Relaxed structures: Ga2PAs

One point defect at a time was put into Ga2PAs: As-on-P antisite (site 2 of 4); As vacancy (site 1 of 4); As interstitial. The perfect cell has 32 atoms. Its lattice was held, and the atoms relaxed.

Ga2PAs (P1), relaxed in r2SCAN:
32
Lattice="0 -7.8637 0 8.5594 -1.9659 -0.0008 0.4496 1.9659 10.1995" pbc="T T T"
P 4.062 -5.898 0.958
P 4.062 -1.966 0.958
Ga 5.358 -7.863 1.269
Ga 5.358 -3.932 1.269
As 0.926 -3.932 2.253
As 0.926 0 2.253
Ga 2.325 -5.897 2.568
Ga 2.325 -1.966 2.568
As 6.264 -7.864 3.539
As 6.264 -3.932 3.539
Ga 7.659 -5.898 3.874
Ga 7.659 -1.966 3.874
P 3.137 -5.898 4.797
P 3.137 -1.966 4.797
Ga 4.432 -3.932 5.165
Ga 4.432 0 5.165
P 8.558 -5.898 6.051
P 8.558 -1.966 6.051
Ga 1.321 -5.898 6.32
Ga 1.321 -1.966 6.32
P 5.418 -3.932 7.318
P 5.418 0 7.318
Ga 6.741 -5.898 7.575
Ga 6.741 -1.966 7.575
As 2.288 -5.898 8.574
As 2.288 -1.966 8.574
Ga 3.68 -3.932 8.935
Ga 3.68 0 8.935
As 7.635 -5.898 9.852
As 7.635 -1.966 9.852
Ga 0.465 -5.898 10.192
Ga 0.465 -1.966 10.192

Ga2PAs (P1), relaxed in PBEsol:
32
Lattice="0 -7.8511 0 8.5408 -1.9628 -0.0013 0.4479 1.9628 10.18" pbc="T T T"
P 4.054 -5.888 0.956
P 4.054 -1.963 0.956
Ga 5.345 -7.851 1.267
Ga 5.345 -3.925 1.267
As 0.924 -3.925 2.25
As 0.924 0 2.25
Ga 2.322 -5.888 2.563
Ga 2.322 -1.962 2.563
As 6.247 -7.851 3.534
As 6.247 -3.925 3.534
Ga 7.641 -5.888 3.868
Ga 7.641 -1.962 3.868
P 3.129 -5.888 4.788
P 3.129 -1.963 4.788
Ga 4.418 -3.925 5.159
Ga 4.418 0.001 5.159
P 8.54 -5.888 6.04
P 8.54 -1.963 6.04
Ga 1.316 -5.888 6.305
Ga 1.316 -1.962 6.305
P 5.407 -3.926 7.304
P 5.407 -0.001 7.304
Ga 6.725 -5.889 7.556
Ga 6.725 -1.963 7.556
As 2.285 -5.889 8.554
As 2.285 -1.963 8.554
Ga 3.676 -3.926 8.918
Ga 3.676 0 8.918
As 7.617 -5.889 9.831
As 7.617 -1.963 9.831
Ga 0.465 -5.888 10.171
Ga 0.465 -1.963 10.171

Ga2PAs (P1), relaxed in r2SCAN+D4:
32
Lattice="0 -7.8322 0 8.525 -1.9581 -0.0008 0.4478 1.9581 10.1586" pbc="T T T"
P 4.046 -5.874 0.954
P 4.046 -1.958 0.954
Ga 5.336 -7.832 1.264
Ga 5.336 -3.916 1.264
As 0.922 -3.916 2.245
As 0.922 0 2.245
Ga 2.316 -5.874 2.557
Ga 2.316 -1.958 2.557
As 6.238 -7.832 3.525
As 6.238 -3.916 3.525
Ga 7.628 -5.874 3.859
Ga 7.628 -1.958 3.859
P 3.124 -5.874 4.778
P 3.124 -1.958 4.778
Ga 4.414 -3.916 5.145
Ga 4.414 0 5.145
P 8.524 -5.874 6.028
P 8.524 -1.958 6.028
Ga 1.315 -5.874 6.294
Ga 1.315 -1.958 6.294
P 5.397 -3.917 7.289
P 5.397 0 7.289
Ga 6.714 -5.874 7.544
Ga 6.714 -1.958 7.544
As 2.279 -5.875 8.538
As 2.279 -1.959 8.538
Ga 3.666 -3.916 8.899
Ga 3.666 0 8.899
As 7.604 -5.874 9.812
As 7.604 -1.958 9.812
Ga 0.463 -5.874 10.15
Ga 0.463 -1.958 10.15

A neutral As-on-P antisite (site 2 of 4) in Ga2PAs (P1), 32-atom cell, relaxed in r2SCAN:
32
Lattice="0 -7.8637 0 8.5594 -1.9659 -0.0008 0.4496 1.9659 10.1995" pbc="T T T"
Ga 0.013 -3.937 0.007
P 4.058 -5.897 0.958
P 4.055 -1.967 0.976
Ga 5.353 -7.862 1.263
Ga 5.355 -3.933 1.268
As 0.924 -3.932 2.257
As 0.924 0 2.253
Ga 2.317 -5.894 2.563
Ga 2.316 -1.969 2.574
As 6.269 -7.863 3.523
As 6.268 -3.933 3.535
Ga 7.66 -5.897 3.875
Ga 7.66 -1.966 3.874
P 3.13 -5.89 4.786
P 3.14 -1.974 4.788
Ga 4.413 0.003 5.109
Ga 4.44 -3.934 5.159
P 8.575 -5.89 6.045
P 8.574 -1.974 6.045
Ga 1.323 -5.899 6.32
Ga 1.339 -1.965 6.314
P 5.419 -3.932 7.317
As 5.418 0 7.321
Ga 6.777 -5.855 7.577
Ga 6.777 -2.009 7.581
As 2.275 -5.889 8.579
As 2.274 -1.975 8.581
Ga 3.682 -3.931 8.937
Ga 3.632 -0.001 8.98
As 7.632 -5.891 9.859
As 7.641 -1.973 9.862
Ga 0.455 -5.892 10.194

A neutral As-on-P antisite (site 2 of 4) in Ga2PAs (P1), 32-atom cell, relaxed in PBEsol:
32
Lattice="0 -7.8511 0 8.5408 -1.9628 -0.0013 0.4479 1.9628 10.18" pbc="T T T"
Ga 0.014 -3.932 0.007
P 4.05 -5.887 0.957
P 4.046 -1.964 0.976
Ga 5.338 -7.85 1.26
Ga 5.342 -3.926 1.265
As 0.923 0 2.249
As 0.921 -3.925 2.254
Ga 2.314 -5.884 2.558
Ga 2.313 -1.966 2.57
As 6.252 -7.85 3.518
As 6.251 -3.927 3.53
Ga 7.641 -5.888 3.87
Ga 7.642 -1.963 3.867
P 3.122 -5.88 4.776
P 3.134 -1.971 4.779
Ga 4.398 0.003 5.102
Ga 4.427 -3.928 5.153
P 8.558 -5.88 6.033
P 8.557 -1.971 6.033
Ga 1.319 -5.889 6.305
Ga 1.335 -1.962 6.299
P 5.408 -3.926 7.302
As 5.407 0 7.308
Ga 6.763 -5.844 7.559
Ga 6.763 -2.008 7.562
As 2.272 -5.879 8.56
As 2.27 -1.973 8.562
Ga 3.678 -3.924 8.92
Ga 3.624 -0.001 8.966
As 7.613 -5.882 9.838
As 7.624 -1.97 9.841
Ga 0.455 -5.882 10.173

A neutral As-on-P antisite (site 2 of 4) in Ga2PAs (P1), 32-atom cell, relaxed in r2SCAN+D4:
32
Lattice="0 -7.8322 0 8.525 -1.9581 -0.0008 0.4478 1.9581 10.1586" pbc="T T T"
Ga 0.013 -3.922 0.007
P 4.042 -5.873 0.955
P 4.038 -1.959 0.972
Ga 5.331 -7.831 1.258
Ga 5.333 -3.917 1.263
As 0.92 -3.916 2.248
As 0.921 0 2.244
Ga 2.308 -5.87 2.553
Ga 2.307 -1.961 2.564
As 6.243 -7.831 3.509
As 6.242 -3.917 3.521
Ga 7.628 -5.874 3.86
Ga 7.629 -1.958 3.858
P 3.118 -5.866 4.767
P 3.128 -1.966 4.769
Ga 4.422 -3.918 5.139
Ga 4.394 0.003 5.089
P 8.541 -5.867 6.021
P 8.54 -1.966 6.021
Ga 1.318 -5.875 6.294
Ga 1.333 -1.957 6.289
P 5.397 -3.917 7.287
As 5.396 0 7.291
Ga 6.75 -5.831 7.547
Ga 6.75 -2.001 7.55
As 2.266 -5.865 8.544
As 2.265 -1.968 8.546
Ga 3.668 -3.915 8.901
Ga 3.618 -0.001 8.944
As 7.601 -5.868 9.819
As 7.611 -1.965 9.822
Ga 0.454 -5.868 10.153

A neutral As vacancy (site 1 of 4) in Ga2PAs (P1), 32-atom cell, relaxed in r2SCAN:
31
Lattice="0 -7.8637 0 8.5594 -1.9659 -0.0008 0.4496 1.9659 10.1995" pbc="T T T"
P 4.071 -5.896 1.005
P 4.059 -1.942 0.955
Ga 5.337 -3.909 1.255
Ga 5.324 -7.86 1.644
As 0.947 0.021 2.223
As 0.806 -3.938 2.29
Ga 2.299 -5.826 2.562
Ga 2.292 -2.015 2.554
As 6.237 -3.956 3.534
Ga 7.472 -6.09 3.913
Ga 7.786 -2.157 3.888
Ga 4.622 -7.807 4.828
P 3.173 -5.877 4.756
P 3.182 -1.914 4.751
Ga 4.419 -3.896 5.166
P 8.558 -5.894 6.056
P 8.578 -1.949 6.063
Ga 1.36 -5.878 6.307
Ga 1.367 -1.963 6.306
P 5.435 0.021 7.159
P 5.428 -3.927 7.319
Ga 6.75 -5.904 7.63
Ga 6.724 -1.941 7.56
As 2.289 -5.883 8.577
As 2.306 -1.962 8.604
Ga 3.716 0.023 8.868
Ga 3.71 -3.938 8.957
As 7.622 -1.956 9.837
As 7.544 -5.892 9.996
Ga 8.99 -7.839 10.179
Ga 8.995 -3.944 10.194

A neutral As vacancy (site 1 of 4) in Ga2PAs (P1), 32-atom cell, relaxed in PBEsol:
31
Lattice="0 -7.8511 0 8.5408 -1.9628 -0.0013 0.4479 1.9628 10.18" pbc="T T T"
Ga 8.537 -5.897 -0.002
P 4.072 -5.896 1.005
P 4.053 -1.931 0.965
Ga 5.32 -3.903 1.255
Ga 5.353 -7.85 1.638
As 0.947 0.024 2.218
As 0.784 -3.941 2.304
Ga 2.299 -5.815 2.554
Ga 2.283 -2.016 2.559
As 6.225 -3.968 3.527
Ga 7.39 -6.154 3.897
Ga 7.74 -2.127 3.862
P 3.169 -5.863 4.748
P 3.188 -1.89 4.745
Ga 4.626 -7.774 4.864
Ga 4.407 -3.88 5.156
P 8.528 -5.888 6.018
P 8.551 -1.937 6.04
Ga 1.351 -5.864 6.288
Ga 1.354 -1.956 6.275
P 5.429 0.024 7.167
P 5.42 -3.92 7.302
Ga 6.713 -1.939 7.546
Ga 6.744 -5.889 7.608
As 2.287 -5.875 8.552
As 2.299 -1.96 8.578
Ga 3.71 -3.934 8.941
Ga 3.711 0.023 8.86
As 7.607 -1.953 9.82
As 7.536 -5.88 9.965
Ga 8.977 -7.827 10.154

A neutral As vacancy (site 1 of 4) in Ga2PAs (P1), 32-atom cell, relaxed in r2SCAN+D4:
31
Lattice="0 -7.8322 0 8.525 -1.9581 -0.0008 0.4478 1.9581 10.1586" pbc="T T T"
P 4.057 -5.866 1.009
P 4.05 -1.93 0.953
Ga 5.318 -3.889 1.252
Ga 5.278 -7.816 1.723
As 0.945 0.023 2.214
As 0.804 -3.918 2.263
Ga 2.284 -2.01 2.535
Ga 2.287 -5.796 2.551
As 6.219 -3.936 3.524
Ga 7.482 -6.045 3.894
Ga 7.763 -2.135 3.88
Ga 4.599 -7.794 4.732
P 3.162 -5.859 4.733
P 3.164 -1.923 4.725
Ga 4.402 -3.889 5.148
P 8.526 -5.875 6.042
P 8.551 -1.945 6.048
Ga 1.363 -5.859 6.284
Ga 1.369 -1.959 6.284
P 5.405 0.018 7.091
P 5.408 -3.914 7.291
Ga 6.691 -1.928 7.524
Ga 6.713 -5.891 7.609
As 2.279 -5.857 8.547
As 2.299 -1.955 8.574
Ga 3.709 0.027 8.824
Ga 3.701 -3.923 8.927
As 7.587 -1.944 9.792
As 7.485 -5.874 9.984
Ga 8.947 -7.802 10.14
Ga 8.942 -3.935 10.14

A neutral As interstitial in Ga2PAs (P1), 32-atom cell, relaxed in r2SCAN:
33
Lattice="0 -7.8637 0 8.5594 -1.9659 -0.0008 0.4496 1.9659 10.1995" pbc="T T T"
Ga 0.08 -0.036 0.007
P 4.079 -5.878 0.866
P 4.235 -1.994 0.923
Ga 5.412 -7.835 1.061
Ga 5.46 -3.982 1.222
As 1.138 -3.888 2.157
As 1.105 -0.126 2.231
Ga 2.566 -1.984 2.526
Ga 2.389 -5.949 2.567
As 7.317 -8.032 2.824
As 6.292 -3.979 3.533
As 5.319 -7.01 3.55
Ga 7.892 -5.816 3.789
Ga 7.861 -2.173 3.918
P 3.123 -2.063 4.822
P 3.004 -5.907 4.884
Ga 4.422 -4.013 5.182
Ga 4.222 -0.084 5.394
P 8.52 -5.924 6.028
P 8.582 -2.02 6.109
Ga 1.31 -2.031 6.332
Ga 1.242 -5.898 6.381
P 5.421 -3.97 7.302
P 5.438 -0.053 7.37
Ga 6.72 -5.925 7.496
Ga 6.748 -2.029 7.584
As 2.332 -1.967 8.532
As 2.321 -5.917 8.578
Ga 3.681 -3.925 8.886
Ga 3.718 -0.016 8.966
As 7.726 -5.926 9.704
As 7.718 -2.007 9.826
Ga 0.541 -1.999 10.148

A neutral As interstitial in Ga2PAs (P1), 32-atom cell, relaxed in PBEsol:
33
Lattice="0 -7.8511 0 8.5408 -1.9628 -0.0013 0.4479 1.9628 10.18" pbc="T T T"
Ga 0.075 -0.039 0.017
P 4.057 -5.874 0.875
P 4.218 -2.003 0.917
Ga 5.38 -7.83 1.061
Ga 5.441 -3.985 1.224
As 1.118 -3.895 2.166
As 1.083 -0.136 2.243
Ga 2.557 -1.991 2.522
Ga 2.373 -5.953 2.569
As 7.365 -8.011 2.737
As 5.345 -6.924 3.516
As 6.258 -3.957 3.536
Ga 7.851 -5.796 3.806
Ga 7.808 -2.139 3.932
P 3.126 -2.056 4.806
P 3.017 -5.919 4.866
Ga 4.399 -4.012 5.179
Ga 4.261 -0.092 5.357
P 8.516 -5.913 6.024
P 8.562 -2.011 6.107
Ga 1.312 -2.017 6.311
Ga 1.25 -5.894 6.364
P 5.408 -3.968 7.291
P 5.434 -0.056 7.355
Ga 6.707 -5.918 7.477
Ga 6.731 -2.031 7.578
As 2.325 -1.962 8.512
As 2.313 -5.906 8.563
Ga 3.672 -3.918 8.872
Ga 3.708 -0.014 8.943
As 7.698 -5.923 9.688
As 7.698 -2.012 9.814
Ga 0.536 -2.007 10.133

A neutral As interstitial in Ga2PAs (P1), 32-atom cell, relaxed in r2SCAN+D4:
33
Lattice="0 -7.8322 0 8.525 -1.9581 -0.0008 0.4478 1.9581 10.1586" pbc="T T T"
Ga 0.079 -0.036 0.01
P 4.06 -5.854 0.863
P 4.222 -1.985 0.919
Ga 5.392 -7.801 1.055
Ga 5.438 -3.967 1.218
As 1.135 -3.873 2.148
As 1.1 -0.128 2.224
Ga 2.561 -1.977 2.516
Ga 2.379 -5.927 2.558
As 7.293 -8 2.805
As 5.3 -6.975 3.538
As 6.262 -3.959 3.519
Ga 7.858 -5.789 3.771
Ga 7.827 -2.163 3.905
P 3.111 -2.057 4.802
P 2.99 -5.886 4.866
Ga 4.402 -4 5.162
Ga 4.206 -0.087 5.375
P 8.484 -5.9 6.001
P 8.546 -2.011 6.087
Ga 1.303 -2.022 6.305
Ga 1.234 -5.874 6.358
P 5.398 -3.955 7.273
P 5.419 -0.054 7.342
Ga 6.691 -5.901 7.462
Ga 6.719 -2.022 7.556
As 2.311 -5.893 8.544
As 2.324 -1.957 8.495
Ga 3.665 -3.909 8.85
Ga 3.703 -0.014 8.931
As 7.697 -5.902 9.66
As 7.687 -2.001 9.788
Ga 0.541 -1.993 10.107
